Relaxed structures: In2AsSb

The As and Sb atoms of In2AsSb were arranged in different patterns on the sites that they share. All patterns used one cell of 16 atoms with 8 of these sites, and the atoms and the lattice relaxed.

In2AsSb (Cm), relaxed in PBE (VASP):
{"group": "Cm", "cell": {"a": 7.842, "b": 4.525, "c": 7.451, "beta": 90.0}, "sites": [["As", "2a", 0.3338, 0, 0.3633], ["In", "2a", 0.1671, 0.5, 0.4739], ["In", "2a", 0.3329, 0, 0.0025], ["Sb", "2a", 0.1661, 0.5, 0.8603]]}

In2AsSb (Pmc21), relaxed in PBE (VASP):
{"group": "Pmc2_1", "cell": {"a": 4.519, "b": 7.849, "c": 7.441}, "sites": [["As", "2a", 0, 0.3377, 0.6441], ["In", "2a", 0, 0.346, 0.0067], ["In", "2b", 0.5, 0.1798, 0.53], ["Sb", "2b", 0.5, 0.1689, 0.1447]]}

In2AsSb (Cc), relaxed in PBE (VASP):
{"group": "Cc", "cell": {"a": 9.059, "b": 15.669, "c": 8.709, "beta": 121.27}, "sites": [["As", "4a", 0.0541, 0.0415, 0.8627], ["As", "4a", 0.2993, 0.2083, 0.3491], ["In", "4a", 0.107, 0.2066, 0.9822], ["In", "4a", 0.1262, 0.2884, 0.4802], ["In", "4a", 0.3513, 0.0444, 0.4674], ["In", "4a", 0.3789, 0.4624, 0.9965], ["Sb", "4a", 0.0506, 0.4575, 0.3492], ["Sb", "4a", 0.3071, 0.2928, 0.8618]]}

In2AsSb (Pmn21), relaxed in PBE (VASP):
{"group": "Pmn2_1", "cell": {"a": 4.518, "b": 7.855, "c": 7.431}, "sites": [["As", "2a", 0, 0.075, 0.6398], ["In", "2a", 0, 0.072, 0.0056], ["In", "2a", 0, 0.4004, 0.5318], ["Sb", "2a", 0, 0.4112, 0.1483]]}
